Relaxed structures: MnO2

One point defect at a time was put into MnO2: O vacancy; O interstitial; F interstitial. The perfect cell has 24 atoms. Its lattice was held, and the atoms relaxed.

A neutral O vacancy in MnO2 (P42/mnm), 24-atom cell, spin-polarized, relaxed in PBEsol:
{"group": "Imm2", "cell": {"a": 6.181, "b": 11.314, "c": 6.181}, "sites": [["Mn", "2a", 0, 0, 0.0012], ["Mn", "2b", 0, 0.5, 0.981], ["Mn", "4d", 0, 0.1232, 0.5022], ["Mn", "4d", 0, 0.2491, 0.0018], ["Mn", "4d", 0, 0.3691, 0.5042], ["O", "2a", 0, 0, 0.3038], ["O", "2a", 0, 0, 0.6991], ["O", "2b", 0, 0.5, 0.6731], ["O", "4d", 0, 0.2463, 0.3035], ["O", "4d", 0, 0.2487, 0.7015], ["O", "8e", 0.1956, 0.3762, 0.0092], ["O", "8e", 0.1996, 0.1238, 0.9939]]}

A neutral O interstitial in MnO2 (P42/mnm), 24-atom cell, spin-polarized, relaxed in PBEsol:
{"group": "C2", "cell": {"a": 8.741, "b": 11.314, "c": 6.181, "beta": 135.0}, "sites": [["Mn", "4c", 0.2394, 0.6237, 0.9988], ["Mn", "4c", 0.2396, 0.2512, 0.4841], ["Mn", "4c", 0.241, 0.0014, 0.4809], ["Mn", "4c", 0.2453, 0.3741, 0.0039], ["O", "2a", 0, 0.3112, 0], ["O", "4c", 0.0437, 0.1262, 0.2936], ["O", "4c", 0.0535, 0.8745, 0.3026], ["O", "4c", 0.0563, 0.3855, 0.3593], ["O", "4c", 0.0644, 0.624, 0.3041], ["O", "4c", 0.1975, 0.7397, 0.7544], ["O", "4c", 0.2391, 0.0014, 0.1752], ["O", "4c", 0.2486, 0.4986, 0.2045], ["O", "4c", 0.2487, 0.7506, 0.196]]}

A neutral F interstitial in MnO2 (P42/mnm), 24-atom cell, spin-polarized, relaxed in PBEsol:
{"group": "C2", "cell": {"a": 8.741, "b": 11.314, "c": 6.181, "beta": 135.0}, "sites": [["F", "2b", 0, 0.3122, 0.5], ["Mn", "4c", 0.2407, 0.6244, 0.4944], ["Mn", "4c", 0.2441, 0.2511, 0.9992], ["Mn", "4c", 0.245, 0.8739, 0.4892], ["Mn", "4c", 0.2464, 0.0006, 0.9872], ["O", "4c", 0.0468, 0.1276, 0.7968], ["O", "4c", 0.0554, 0.8753, 0.8004], ["O", "4c", 0.0562, 0.3851, 0.8628], ["O", "4c", 0.0614, 0.6223, 0.7981], ["O", "4c", 0.1932, 0.74, 0.2495], ["O", "4c", 0.2369, 0.0027, 0.6755], ["O", "4c", 0.2452, 0.7498, 0.6898], ["O", "4c", 0.2499, 0.9973, 0.2968]]}
